Relaxed structures: K2BaCd2Te4

Films of K2BaCd2Te4 with (010) faces were cut to different thicknesses. Each has the bulk's composition, and bare surfaces. Indices refer to the conventional cell of the ordered crystal (C2/m). The in-plane lattice was held at the bulk's, and all atoms relaxed.

K2BaCd2Te4 (C2/m), relaxed in PBEsol:
{"group": "C2/m", "cell": {"a": 17.719, "b": 4.622, "c": 8.787, "beta": 111.62}, "sites": [["Ba", "2a", 0, 0, 0], ["Cd", "4i", 0.1729, 0.5, 0.9802], ["K", "4i", 0.1203, 0, 0.56], ["Te", "4i", 0.0208, 0.5, 0.7351], ["Te", "4i", 0.2134, 0, 0.1925]]}

The (010) surface of K2BaCd2Te4 (C2/m), 4.6 Å film, relaxed in PBEsol:
18
Lattice="16.7725 -0.3918 0 -1.1224 8.6014 0 0 0 15.3087" pbc="T T F"
Te 0.591 2.454 5.145
Te 15.059 5.756 5.145
K 13.982 2.582 5.71
K 1.668 5.627 5.71
Cd 2.809 2.181 6.591
Cd 12.841 6.028 6.591
Ba 0 0 7.234
Te 11.092 3.943 7.212
Te 4.559 4.266 7.212
Te 13.506 -0.23 8.097
Ba 7.825 4.105 8.075
Te 2.144 8.44 8.097
Cd 5.016 1.924 8.718
Cd 10.634 6.286 8.718
K 10.615 1.131 9.598
K 5.035 7.079 9.598
Te 7.234 1.651 10.164
Te 8.416 6.559 10.164

The (010) surface of K2BaCd2Te4 (C2/m), 6.9 Å film, relaxed in PBEsol:
27
Lattice="16.7725 -0.3918 0 -1.1224 8.6014 0 0 0 17.6175" pbc="T T F"
Te -0.042 2.449 6.363
Te 4.537 3.969 6.365
Te 11.113 4.24 6.365
Te 15.692 5.761 6.363
Ba 7.825 4.105 6.569
Cd 2.502 2.075 6.764
Cd 13.148 6.134 6.764
K 10.841 0.732 6.859
K 4.809 7.478 6.859
Ba 0 0 8.809
Te 3.563 0.268 8.809
Te 7.843 1.648 8.809
Cd 5.175 2.714 8.809
K 14.543 3.309 8.809
K 1.107 4.901 8.809
Cd 10.475 5.496 8.809
Te 7.807 6.562 8.809
Te 12.087 7.941 8.809
K 10.841 0.732 10.759
K 4.809 7.478 10.759
Cd 2.502 2.075 10.854
Cd 13.148 6.134 10.854
Ba 7.825 4.105 11.048
Te -0.042 2.449 11.254
Te 4.537 3.969 11.252
Te 11.113 4.24 11.252
Te 15.692 5.761 11.254

The (010) surface of K2BaCd2Te4 (C2/m), 9.2 Å film, relaxed in PBEsol:
36
Lattice="16.7725 -0.3918 0 -1.1224 8.6014 0 0 0 19.9262" pbc="T T F"
Te 0.104 2.474 6.126
Te 15.546 5.736 6.126
Te 4.479 4.128 6.567
Te 11.171 4.082 6.567
Ba 7.825 4.105 6.723
Cd 2.618 2.049 6.753
Cd 13.032 6.161 6.753
K 10.543 0.665 7.278
K 5.107 7.545 7.278
K 14.385 3.203 8.274
K 1.265 5.006 8.274
Ba 0 0 8.363
Te 3.501 0.149 8.71
Te 12.149 8.061 8.71
Cd 5.157 2.622 8.85
Cd 10.493 5.588 8.85
Te 7.762 1.681 8.927
Te 7.889 6.528 8.927
Te 0.063 2.424 10.999
Te 15.587 5.786 10.999
Cd 2.668 1.483 11.076
Cd 12.982 6.727 11.076
Te 4.324 3.956 11.216
Te 11.326 4.254 11.216
Ba 7.825 4.105 11.563
K 10.212 0.51 11.652
K 5.438 7.7 11.652
K 14.054 3.049 12.648
K 1.596 5.161 12.648
Ba 0 0 13.203
Cd 5.207 2.056 13.174
Cd 10.443 6.153 13.174
Te 3.346 -0.023 13.359
Te 12.304 8.233 13.359
Te 7.721 1.631 13.8
Te 7.929 6.578 13.8
